Relaxed structures: CSe2

In CSe2, every Se atom was replaced by S or Te. Each began in the structure of CSe2, and the atoms and the lattice relaxed within its symmetry.

CSe2 (P42/mnm), relaxed in rVV10 (Quantum ESPRESSO):
{"group": "P4_2/mnm", "cell": {"a": 5.504, "c": 5.758}, "sites": [["C", "2a", 0, 0, 0], ["Se", "4f", 0.2201, 0.2201, 0]]}

CS2 (P42/mnm), relaxed in r2SCAN+rVV10 (our DFT code):
{"group": "P4_2/mnm", "cell": {"a": 5.242, "c": 5.764}, "sites": [["C", "2a", 0, 0, 0], ["S", "4f", 0.2093, 0.2093, 0]]}

CTe2 (P42/mnm), unstable to distortion according to a learned potential, relaxed in r2SCAN+rVV10 (our DFT code):
{"group": "P4_2/mnm", "cell": {"a": 6.842, "c": 4.577}, "sites": [["C", "2a", 0, 0, 0], ["Te", "4f", 0.1969, 0.1969, 0]]}

CTe2 (P42/mnm), unstable to distortion according to a learned potential, relaxed in rVV10 (Quantum ESPRESSO):
{"group": "P4_2/mnm", "cell": {"a": 6.764, "c": 4.555}, "sites": [["C", "2a", 0, 0, 0], ["Te", "4f", 0.2044, 0.2044, 0]]}

CTe2 (P42/mnm), unstable to distortion according to a learned potential, relaxed in LDA (CP2K):
{"group": "P4_2/mnm", "cell": {"a": 6.573, "c": 4.502}, "sites": [["C", "2a", 0, 0, 0], ["Te", "4f", 0.2049, 0.2049, 0]]}
